Relaxed structures: Rb2Se

Biaxial strain was applied to Rb2Se in the (110) plane. Positive strain is tensile. The atoms and the rest of the lattice relaxed, so that the only stress is the imposed one.

Rb2Se (Fm-3m), relaxed in PBE+D3(BJ) (CP2K):
{"group": "Fm-3m", "cell": {"a": 8.015}, "sites": [["Rb", "8c", 0.25, 0.25, 0.25], ["Se", "4a", 0, 0, 0]]}

Rb2Se (Fm-3m), +0.8% biaxial strain in the (110) plane, relaxed in PBE (VASP):
{"group": "Immm", "cell": {"a": 5.704, "b": 5.788, "c": 8.186}, "sites": [["Rb", "4j", 0, 0.5, 0.2489], ["Se", "2a", 0, 0, 0]]}

Rb2Se (Fm-3m), +0.8% biaxial strain in the (110) plane, relaxed in r2SCAN+D3(BJ)-ATM (our DFT code):
{"group": "Immm", "cell": {"a": 5.609, "b": 5.697, "c": 8.057}, "sites": [["Rb", "4j", 0, 0.5, 0.2482], ["Se", "2a", 0, 0, 0]]}

Rb2Se (Fm-3m), +0.8% biaxial strain in the (110) plane, relaxed in PBE+D3(BJ) (CP2K):
{"group": "Immm", "cell": {"a": 5.626, "b": 5.713, "c": 8.079}, "sites": [["Rb", "4j", 0, 0.5, 0.2484], ["Se", "2a", 0, 0, 0]]}

Rb2Se (Fm-3m), +1.6% biaxial strain in the (110) plane, relaxed in PBE (VASP):
{"group": "Immm", "cell": {"a": 5.666, "b": 5.834, "c": 8.25}, "sites": [["Rb", "4j", 0, 0.5, 0.2479], ["Se", "2a", 0, 0, 0]]}

Rb2Se (Fm-3m), +1.6% biaxial strain in the (110) plane, relaxed in r2SCAN+D3(BJ)-ATM (our DFT code):
{"group": "Immm", "cell": {"a": 5.565, "b": 5.742, "c": 8.121}, "sites": [["Rb", "4j", 0, 0.5, 0.2467], ["Se", "2a", 0, 0, 0]]}

Rb2Se (Fm-3m), +1.6% biaxial strain in the (110) plane, relaxed in PBE+D3(BJ) (CP2K):
{"group": "Immm", "cell": {"a": 5.584, "b": 5.758, "c": 8.143}, "sites": [["Rb", "4j", 0, 0.5, 0.247], ["Se", "2a", 0, 0, 0]]}

Rb2Se (Fm-3m), +2.4% biaxial strain in the (110) plane, relaxed in PBE (VASP):
{"group": "Immm", "cell": {"a": 5.63, "b": 5.88, "c": 8.315}, "sites": [["Rb", "4j", 0, 0.5, 0.247], ["Se", "2a", 0, 0, 0]]}

Rb2Se (Fm-3m), +2.4% biaxial strain in the (110) plane, relaxed in r2SCAN+D3(BJ)-ATM (our DFT code):
{"group": "Immm", "cell": {"a": 5.524, "b": 5.788, "c": 8.185}, "sites": [["Rb", "4j", 0, 0.5, 0.2452], ["Se", "2a", 0, 0, 0]]}

Rb2Se (Fm-3m), +2.4% biaxial strain in the (110) plane, relaxed in PBE+D3(BJ) (CP2K):
{"group": "Immm", "cell": {"a": 5.545, "b": 5.803, "c": 8.207}, "sites": [["Rb", "4j", 0, 0.5, 0.2457], ["Se", "2a", 0, 0, 0]]}

Rb2Se (Fm-3m), +2.4% biaxial strain in the (110) plane, other dimensions held, relaxed in PBE (VASP):
{"group": "Immm", "cell": {"a": 5.742, "b": 5.88, "c": 8.315}, "sites": [["Rb", "4j", 0, 0.5, 0.2486], ["Se", "2a", 0, 0, 0]]}

Rb2Se (Fm-3m), +2.4% biaxial strain in the (110) plane, other dimensions held, relaxed in r2SCAN+D3(BJ)-ATM (our DFT code):
{"group": "Immm", "cell": {"a": 5.652, "b": 5.788, "c": 8.185}, "sites": [["Rb", "4j", 0, 0.5, 0.2478], ["Se", "2a", 0, 0, 0]]}

Rb2Se (Fm-3m), +2.4% biaxial strain in the (110) plane, other dimensions held, relaxed in PBE+D3(BJ) (CP2K):
{"group": "Immm", "cell": {"a": 5.667, "b": 5.803, "c": 8.207}, "sites": [["Rb", "4j", 0, 0.5, 0.2479], ["Se", "2a", 0, 0, 0]]}
